Relaxed structures: SnCu

A uniaxial stress strained SnCu along [0001]. Positive strain is tensile. The atoms and the rest of the lattice relaxed, so that the only stress is the imposed one.

SnCu (P63/mmc), +0.75% uniaxial strain along [0001], relaxed in PBE (VASP):
{"group": "P6_3/mmc", "cell": {"a": 4.194, "c": 5.107}, "sites": [["Cu", "2a", 0, 0, 0], ["Sn", "2c", "1/3", "2/3", 0.25]]}

SnCu (P63/mmc), +1.5% uniaxial strain along [0001], relaxed in PBE (VASP):
{"group": "P6_3/mmc", "cell": {"a": 4.187, "c": 5.145}, "sites": [["Cu", "2a", 0, 0, 0], ["Sn", "2c", "1/3", "2/3", 0.25]]}

SnCu (P63/mmc), +2.25% uniaxial strain along [0001], relaxed in PBE (VASP):
{"group": "P6_3/mmc", "cell": {"a": 4.18, "c": 5.183}, "sites": [["Cu", "2a", 0, 0, 0], ["Sn", "2c", "1/3", "2/3", 0.25]]}

SnCu (P63/mmc), +2.25% uniaxial strain along [0001], other dimensions held, relaxed in PBE (VASP):
{"group": "P6_3/mmc", "cell": {"a": 4.2, "c": 5.183}, "sites": [["Cu", "2a", 0, 0, 0], ["Sn", "2c", "1/3", "2/3", 0.25]]}
